Relaxed structures: CdIn2O4

In CdIn2O4, one Cd atom in 4 was replaced by Ca, Sr or Y. All runs used one cell of 28 atoms, in which the atoms and the lattice relaxed.

CdIn2O4 (I41/amd), relaxed in r2SCAN:
{"group": "I4_1/amd", "origin": 2, "cell": {"a": 6.506, "c": 9.2}, "sites": [["Cd", "4b", 0, 0.25, 0.375], ["In", "8c", 0, 0, 0], ["O", "16h", 0, 0.0263, 0.7631]]}

CdIn2O4 (I41/amd), relaxed in r2SCAN+D3(BJ)-ATM:
{"group": "I4_1/amd", "origin": 2, "cell": {"a": 6.493, "c": 9.181}, "sites": [["Cd", "4b", 0, 0.25, 0.375], ["In", "8c", 0, 0, 0], ["O", "16h", 0, 0.0261, 0.763]]}

Ca substituting for Cd in CdIn2O4 (I41/amd), 1 in 4, relaxed in r2SCAN:
{"group": "P-4m2", "cell": {"a": 6.52, "c": 9.222}, "sites": [["Ca", "1d", 0, 0, 0.5], ["Cd", "1b", 0.5, 0.5, 0], ["Cd", "2g", 0, 0.5, 0.7517], ["In", "4j", 0, 0.2512, 0.1241], ["In", "4k", 0.2501, 0.5, 0.3735], ["O", "4j", 0, 0.223, 0.8878], ["O", "4j", 0, 0.2786, 0.3594], ["O", "4k", 0.2243, 0.5, 0.1367], ["O", "4k", 0.2755, 0.5, 0.6114]]}

Ca substituting for Cd in CdIn2O4 (I41/amd), 1 in 4, relaxed in PBEsol:
{"group": "P-4m2", "cell": {"a": 6.512, "c": 9.212}, "sites": [["Ca", "1d", 0, 0, 0.5], ["Cd", "1b", 0.5, 0.5, 0], ["Cd", "2g", 0, 0.5, 0.7517], ["In", "4j", 0, 0.2513, 0.1241], ["In", "4k", 0.25, 0.5, 0.3734], ["O", "4j", 0, 0.2237, 0.8874], ["O", "4j", 0, 0.2777, 0.3598], ["O", "4k", 0.2251, 0.5, 0.1363], ["O", "4k", 0.2747, 0.5, 0.6118]]}

Ca substituting for Cd in CdIn2O4 (I41/amd), 1 in 4, relaxed in r2SCAN+D3(BJ)-ATM:
{"group": "P-4m2", "cell": {"a": 6.506, "c": 9.203}, "sites": [["Ca", "1d", 0, 0, 0.5], ["Cd", "1b", 0.5, 0.5, 0], ["Cd", "2g", 0, 0.5, 0.7517], ["In", "4j", 0, 0.2512, 0.1241], ["In", "4k", 0.2501, 0.5, 0.3735], ["O", "4j", 0, 0.2232, 0.8877], ["O", "4j", 0, 0.2784, 0.3595], ["O", "4k", 0.2245, 0.5, 0.1366], ["O", "4k", 0.2753, 0.5, 0.6115]]}

Sr substituting for Cd in CdIn2O4 (I41/amd), 1 in 4, relaxed in r2SCAN:
{"group": "P-4m2", "cell": {"a": 6.551, "c": 9.28}, "sites": [["Cd", "1b", 0.5, 0.5, 0], ["Cd", "2g", 0, 0.5, 0.7527], ["In", "4j", 0, 0.2531, 0.1213], ["In", "4k", 0.2519, 0.5, 0.3706], ["O", "4j", 0, 0.2219, 0.8871], ["O", "4j", 0, 0.2871, 0.3522], ["O", "4k", 0.2253, 0.5, 0.1342], ["O", "4k", 0.2745, 0.5, 0.6103], ["Sr", "1d", 0, 0, 0.5]]}

Sr substituting for Cd in CdIn2O4 (I41/amd), 1 in 4, relaxed in PBEsol:
{"group": "P-4m2", "cell": {"a": 6.543, "c": 9.268}, "sites": [["Cd", "1b", 0.5, 0.5, 0], ["Cd", "2g", 0, 0.5, 0.7527], ["In", "4j", 0, 0.2532, 0.1213], ["In", "4k", 0.2519, 0.5, 0.3706], ["O", "4j", 0, 0.2227, 0.8867], ["O", "4j", 0, 0.286, 0.3528], ["O", "4k", 0.2261, 0.5, 0.1339], ["O", "4k", 0.2737, 0.5, 0.6106], ["Sr", "1d", 0, 0, 0.5]]}

Sr substituting for Cd in CdIn2O4 (I41/amd), 1 in 4, relaxed in r2SCAN+D3(BJ)-ATM:
{"group": "P-4m2", "cell": {"a": 6.537, "c": 9.26}, "sites": [["Cd", "1b", 0.5, 0.5, 0], ["Cd", "2g", 0, 0.5, 0.7527], ["In", "4j", 0, 0.2531, 0.1213], ["In", "4k", 0.2519, 0.5, 0.3707], ["O", "4j", 0, 0.2221, 0.887], ["O", "4j", 0, 0.2869, 0.3523], ["O", "4k", 0.2255, 0.5, 0.1341], ["O", "4k", 0.2743, 0.5, 0.6103], ["Sr", "1d", 0, 0, 0.5]]}

Y substituting for Cd in CdIn2O4 (I41/amd), 1 in 4, relaxed in r2SCAN:
{"group": "P-4m2", "cell": {"a": 6.538, "c": 9.26}, "sites": [["Cd", "1b", 0.5, 0.5, 0], ["Cd", "2g", 0, 0.5, 0.7537], ["In", "4j", 0, 0.2514, 0.1224], ["In", "4k", 0.2533, 0.5, 0.3737], ["O", "4j", 0, 0.2208, 0.8863], ["O", "4j", 0, 0.2723, 0.3659], ["O", "4k", 0.2222, 0.5, 0.1408], ["O", "4k", 0.2736, 0.5, 0.6097], ["Y", "1d", 0, 0, 0.5]]}

Y substituting for Cd in CdIn2O4 (I41/amd), 1 in 4, relaxed in PBEsol:
{"group": "P-4m2", "cell": {"a": 6.529, "c": 9.248}, "sites": [["Cd", "1b", 0.5, 0.5, 0], ["Cd", "2g", 0, 0.5, 0.7535], ["In", "4j", 0, 0.2513, 0.1225], ["In", "4k", 0.2532, 0.5, 0.3737], ["O", "4j", 0, 0.2218, 0.8859], ["O", "4j", 0, 0.2714, 0.3663], ["O", "4k", 0.2231, 0.5, 0.1403], ["O", "4k", 0.2727, 0.5, 0.6101], ["Y", "1d", 0, 0, 0.5]]}

Y substituting for Cd in CdIn2O4 (I41/amd), 1 in 4, relaxed in r2SCAN+D3(BJ)-ATM:
{"group": "P-4m2", "cell": {"a": 6.524, "c": 9.24}, "sites": [["Cd", "1b", 0.5, 0.5, 0], ["Cd", "2g", 0, 0.5, 0.7537], ["In", "4j", 0, 0.2514, 0.1224], ["In", "4k", 0.2534, 0.5, 0.3736], ["O", "4j", 0, 0.2209, 0.8861], ["O", "4j", 0, 0.2723, 0.3658], ["O", "4k", 0.2224, 0.5, 0.1406], ["O", "4k", 0.2734, 0.5, 0.6098], ["Y", "1d", 0, 0, 0.5]]}
